Relaxed structures: In3GaAs3Sb

In In3GaAs3Sb, every As atom was replaced by N or P. Each began in the structure of In3GaAs3Sb, and the atoms and the lattice relaxed within its symmetry.

In3GaAs3Sb (R3m), relaxed in r2SCAN+SOC:
{"group": "R3m", "cell": {"a": 4.326, "c": 42.334}, "sites": [["As", "3a", 0, 0, 0.4987], ["As", "3a", 0, 0, 0.7489], ["As", "3a", 0, 0, 0.999], ["Ga", "3a", 0, 0, 0.941], ["In", "3a", 0, 0, 0.1863], ["In", "3a", 0, 0, 0.4363], ["In", "3a", 0, 0, 0.6864], ["Sb", "3a", 0, 0, 0.2533]]}

In3GaAs3Sb (R3m), relaxed in HISS:
{"group": "R3m", "cell": {"a": 4.295, "c": 42.037}, "sites": [["As", "3a", 0, 0, 0.4988], ["As", "3a", 0, 0, 0.7489], ["As", "3a", 0, 0, 0.9991], ["Ga", "3a", 0, 0, 0.9409], ["In", "3a", 0, 0, 0.1863], ["In", "3a", 0, 0, 0.4363], ["In", "3a", 0, 0, 0.6865], ["Sb", "3a", 0, 0, 0.2532]]}

In3GaN3Sb (R3m), relaxed in PBEsol:
{"group": "R3m", "cell": {"a": 3.659, "c": 37.619}, "sites": [["Ga", "3a", 0, 0, 0.0439], ["In", "3a", 0, 0, 0.3087], ["In", "3a", 0, 0, 0.5676], ["In", "3a", 0, 0, 0.8267], ["N", "3a", 0, 0, 0.2514], ["N", "3a", 0, 0, 0.5092], ["N", "3a", 0, 0, 0.9934], ["Sb", "3a", 0, 0, 0.7492]]}

In3GaN3Sb (R3m), relaxed in r2SCAN+SOC:
{"group": "R3m", "cell": {"a": 3.682, "c": 37.54}, "sites": [["Ga", "3a", 0, 0, 0.9557], ["In", "3a", 0, 0, 0.1734], ["In", "3a", 0, 0, 0.4324], ["In", "3a", 0, 0, 0.6911], ["N", "3a", 0, 0, 0.0064], ["N", "3a", 0, 0, 0.4909], ["N", "3a", 0, 0, 0.7486], ["Sb", "3a", 0, 0, 0.2514]]}

In3GaN3Sb (R3m), relaxed in HISS:
{"group": "R3m", "cell": {"a": 3.655, "c": 36.991}, "sites": [["Ga", "3a", 0, 0, 0.955], ["In", "3a", 0, 0, 0.1742], ["In", "3a", 0, 0, 0.4325], ["In", "3a", 0, 0, 0.6908], ["N", "3a", 0, 0, 0.0064], ["N", "3a", 0, 0, 0.4911], ["N", "3a", 0, 0, 0.7486], ["Sb", "3a", 0, 0, 0.2514]]}

In3GaN3Sb (R3m), relaxed in HSE06:
{"group": "R3m", "cell": {"a": 3.67, "c": 37.551}, "sites": [["Ga", "3a", 0, 0, 0.9559], ["In", "3a", 0, 0, 0.1734], ["In", "3a", 0, 0, 0.4324], ["In", "3a", 0, 0, 0.6912], ["N", "3a", 0, 0, 0.0066], ["N", "3a", 0, 0, 0.4908], ["N", "3a", 0, 0, 0.7486], ["Sb", "3a", 0, 0, 0.2511]]}

In3GaP3Sb (R3m), relaxed in r2SCAN:
{"group": "R3m", "cell": {"a": 4.218, "c": 41.249}, "sites": [["Ga", "3a", 0, 0, 0.9428], ["In", "3a", 0, 0, 0.1848], ["In", "3a", 0, 0, 0.4357], ["In", "3a", 0, 0, 0.6868], ["P", "3a", 0, 0, 0.4978], ["P", "3a", 0, 0, 0.7488], ["P", "3a", 0, 0, 0], ["Sb", "3a", 0, 0, 0.2533]]}

In3GaP3Sb (R3m), relaxed in PBEsol:
{"group": "R3m", "cell": {"a": 4.2, "c": 41.065}, "sites": [["Ga", "3a", 0, 0, 0.9428], ["In", "3a", 0, 0, 0.1846], ["In", "3a", 0, 0, 0.4357], ["In", "3a", 0, 0, 0.6869], ["P", "3a", 0, 0, 0.0001], ["P", "3a", 0, 0, 0.4978], ["P", "3a", 0, 0, 0.7489], ["Sb", "3a", 0, 0, 0.2532]]}

In3GaP3Sb (R3m), relaxed in r2SCAN+SOC:
{"group": "R3m", "cell": {"a": 4.217, "c": 41.241}, "sites": [["Ga", "3a", 0, 0, 0.9428], ["In", "3a", 0, 0, 0.1847], ["In", "3a", 0, 0, 0.4357], ["In", "3a", 0, 0, 0.6868], ["P", "3a", 0, 0, 0], ["P", "3a", 0, 0, 0.4978], ["P", "3a", 0, 0, 0.7489], ["Sb", "3a", 0, 0, 0.2533]]}

In3GaP3Sb (R3m), relaxed in HISS:
{"group": "R3m", "cell": {"a": 4.187, "c": 40.967}, "sites": [["Ga", "3a", 0, 0, 0.0572], ["In", "3a", 0, 0, 0.3131], ["In", "3a", 0, 0, 0.5643], ["In", "3a", 0, 0, 0.8153], ["P", "3a", 0, 0, 0.2511], ["P", "3a", 0, 0, 0.5023], ["P", "3a", 0, 0, 0.9999], ["Sb", "3a", 0, 0, 0.7468]]}

In3GaP3Sb (R3m), relaxed in HSE06:
{"group": "R3m", "cell": {"a": 4.216, "c": 41.233}, "sites": [["Ga", "3a", 0, 0, 0.9428], ["In", "3a", 0, 0, 0.1847], ["In", "3a", 0, 0, 0.4357], ["In", "3a", 0, 0, 0.6869], ["P", "3a", 0, 0, 0.0001], ["P", "3a", 0, 0, 0.4977], ["P", "3a", 0, 0, 0.7489], ["Sb", "3a", 0, 0, 0.2532]]}

In3GaP3Sb (R3m), held on the lattice of In3GaAs3Sb, relaxed in r2SCAN:
{"group": "R3m", "cell": {"a": 4.327, "c": 42.338}, "sites": [["Ga", "3a", 0, 0, 0.943], ["In", "3a", 0, 0, 0.1846], ["In", "3a", 0, 0, 0.4356], ["In", "3a", 0, 0, 0.6868], ["P", "3a", 0, 0, 0.4976], ["P", "3a", 0, 0, 0.7488], ["P", "3a", 0, 0, 0.9999], ["Sb", "3a", 0, 0, 0.2536]]}

In3GaP3Sb (R3m), held on the lattice of In3GaAs3Sb, relaxed in PBEsol:
{"group": "R3m", "cell": {"a": 4.312, "c": 42.156}, "sites": [["Ga", "3a", 0, 0, 0.943], ["In", "3a", 0, 0, 0.1845], ["In", "3a", 0, 0, 0.4356], ["In", "3a", 0, 0, 0.6869], ["P", "3a", 0, 0, 0.0001], ["P", "3a", 0, 0, 0.4976], ["P", "3a", 0, 0, 0.7488], ["Sb", "3a", 0, 0, 0.2535]]}

In3GaP3Sb (R3m), held on the lattice of In3GaAs3Sb, relaxed in r2SCAN+SOC:
{"group": "R3m", "cell": {"a": 4.326, "c": 42.333}, "sites": [["Ga", "3a", 0, 0, 0.057], ["In", "3a", 0, 0, 0.3131], ["In", "3a", 0, 0, 0.5644], ["In", "3a", 0, 0, 0.8154], ["P", "3a", 0, 0, 0], ["P", "3a", 0, 0, 0.2512], ["P", "3a", 0, 0, 0.5024], ["Sb", "3a", 0, 0, 0.7464]]}

In3GaP3Sb (R3m), held on the lattice of In3GaAs3Sb, relaxed in HISS:
{"group": "R3m", "cell": {"a": 4.296, "c": 42.04}, "sites": [["Ga", "3a", 0, 0, 0.9429], ["In", "3a", 0, 0, 0.1846], ["In", "3a", 0, 0, 0.4357], ["In", "3a", 0, 0, 0.6869], ["P", "3a", 0, 0, 0], ["P", "3a", 0, 0, 0.4976], ["P", "3a", 0, 0, 0.7488], ["Sb", "3a", 0, 0, 0.2535]]}

In3GaP3Sb (R3m), held on the lattice of In3GaAs3Sb, relaxed in HSE06:
{"group": "R3m", "cell": {"a": 4.327, "c": 42.331}, "sites": [["Ga", "3a", 0, 0, 0.9429], ["In", "3a", 0, 0, 0.1846], ["In", "3a", 0, 0, 0.4357], ["In", "3a", 0, 0, 0.6869], ["P", "3a", 0, 0, 0.0001], ["P", "3a", 0, 0, 0.4976], ["P", "3a", 0, 0, 0.7488], ["Sb", "3a", 0, 0, 0.2535]]}
